Relaxed structures: ZnSeO4

In ZnSeO4, every Zn atom was replaced by Mg, Cu or Cd. Each began in the structure of ZnSeO4, and the atoms and the lattice relaxed within its symmetry.

ZnSeO4 (Cmcm), relaxed in PBE (VASP):
{"group": "Cmcm", "cell": {"a": 5.558, "b": 8.31, "c": 6.726}, "sites": [["O", "8f", 0, 0.2412, 0.0411], ["O", "8g", 0.2465, 0.4692, 0.25], ["Se", "4c", 0, 0.3476, 0.25], ["Zn", "4a", 0, 0, 0]]}

CdSeO4 (Cmcm), held on the lattice of ZnSeO4, relaxed in PBE (VASP):
{"group": "Cmcm", "cell": {"a": 5.558, "b": 8.31, "c": 6.726}, "sites": [["Cd", "4a", 0, 0, 0], ["O", "8f", 0, 0.2716, 0.0381], ["O", "8g", 0.2372, 0.4963, 0.25], ["Se", "4c", 0, 0.3706, 0.25]]}
